Relaxed structures: CdZn3

In CdZn3, every Cd atom was replaced by In or Gd. Each began in the structure of CdZn3, and the atoms and the lattice relaxed within its symmetry.

InZn3 (Pmm2), unstable to distortion according to a learned potential, relaxed in PBE (VASP):
{"group": "Pmm2", "cell": {"a": 3.04, "b": 4.248, "c": 5.883}, "sites": [["In", "1c", 0.5, 0, 0.148], ["Zn", "1a", 0, 0, 0.678], ["Zn", "1b", 0, 0.5, 0.3903], ["Zn", "1d", 0.5, 0.5, 0.7836]]}

InZn3 (Pmm2), unstable to distortion according to a learned potential, relaxed in PBEsol (SIESTA):
{"group": "Pmm2", "cell": {"a": 2.851, "b": 4.17, "c": 5.754}, "sites": [["In", "1c", 0.5, 0, 0.1466], ["Zn", "1a", 0, 0, 0.6769], ["Zn", "1b", 0, 0.5, 0.3942], ["Zn", "1d", 0.5, 0.5, 0.7823]]}

GdZn3 (Pmmm), spin-polarized, not the ground state, unstable to distortion according to a learned potential, relaxed in PBE (VASP):
{"group": "Pmmm", "cell": {"a": 4.282, "b": 4.315, "c": 4.342}, "sites": [["Gd", "1d", 0.5, 0, 0.5], ["Zn", "1a", 0, 0, 0], ["Zn", "1f", 0.5, 0.5, 0], ["Zn", "1g", 0, 0.5, 0.5]]}

InZn3 (Pmm2), held on the lattice of CdZn3, relaxed in PBE (VASP):
{"group": "Pmm2", "cell": {"a": 2.995, "b": 4.344, "c": 5.327}, "sites": [["In", "1c", 0.5, 0, 0.1561], ["Zn", "1a", 0, 0, 0.6725], ["Zn", "1b", 0, 0.5, 0.375], ["Zn", "1d", 0.5, 0.5, 0.7964]]}
